Relaxed structures: InBi

The crystal structure of InBi was changed from F-43m to CuPt type or Pmmn. The composition was held, and the atoms and the lattice relaxed within each structure's symmetry.

InBi (F-43m), relaxed in PBEsol:
{"group": "F-43m", "cell": {"a": 6.721}, "sites": [["Bi", "4c", 0.25, 0.25, 0.25], ["In", "4a", 0, 0, 0]]}

InBi (R-3m), unstable to distortion according to a learned potential, relaxed in PBEsol:
{"group": "R-3m", "cell": {"a": 3.447, "c": 16.59}, "sites": [["Bi", "3b", 0, 0, 0.5], ["In", "3a", 0, 0, 0]]}
